Relaxed structures: NiCoB2

A uniaxial stress strained NiCoB2 along [100]. Positive strain is tensile. Indices refer to the conventional cell of the ordered crystal (P21/m). The atoms and the rest of the lattice relaxed, so that the only stress is the imposed one.

NiCoB2 (P21/m), -0.5% uniaxial strain along [100], relaxed in PBEsol (VASP):
{"group": "P2_1/m", "cell": {"a": 3.861, "b": 2.969, "c": 5.366, "beta": 90.74}, "sites": [["B", "2e", 0.1275, 0.25, 0.9698], ["B", "2e", 0.3823, 0.25, 0.4647], ["Co", "2e", 0.3781, 0.75, 0.1797], ["Ni", "2e", 0.1187, 0.75, 0.6773]]}

NiCoB2 (P21/m), -1% uniaxial strain along [100], relaxed in PBEsol (VASP):
{"group": "P2_1/m", "cell": {"a": 3.842, "b": 2.972, "c": 5.378, "beta": 90.71}, "sites": [["B", "2e", 0.1277, 0.25, 0.97], ["B", "2e", 0.3822, 0.25, 0.465], ["Co", "2e", 0.3782, 0.75, 0.1798], ["Ni", "2e", 0.1186, 0.75, 0.6774]]}

NiCoB2 (P21/m), -1.5% uniaxial strain along [100], relaxed in PBEsol (VASP):
{"group": "P2_1/m", "cell": {"a": 3.822, "b": 2.976, "c": 5.389, "beta": 90.69}, "sites": [["B", "2e", 0.1278, 0.25, 0.9702], ["B", "2e", 0.382, 0.25, 0.4653], ["Co", "2e", 0.3784, 0.75, 0.1799], ["Ni", "2e", 0.1185, 0.75, 0.6775]]}

NiCoB2 (P21/m), -1.5% uniaxial strain along [100], other dimensions held, relaxed in PBEsol (VASP):
{"group": "P2_1/m", "cell": {"a": 3.822, "b": 2.966, "c": 5.354, "beta": 90.75}, "sites": [["B", "2e", 0.128, 0.25, 0.9699], ["B", "2e", 0.3818, 0.25, 0.465], ["Co", "2e", 0.3783, 0.75, 0.1798], ["Ni", "2e", 0.1187, 0.75, 0.6774]]}
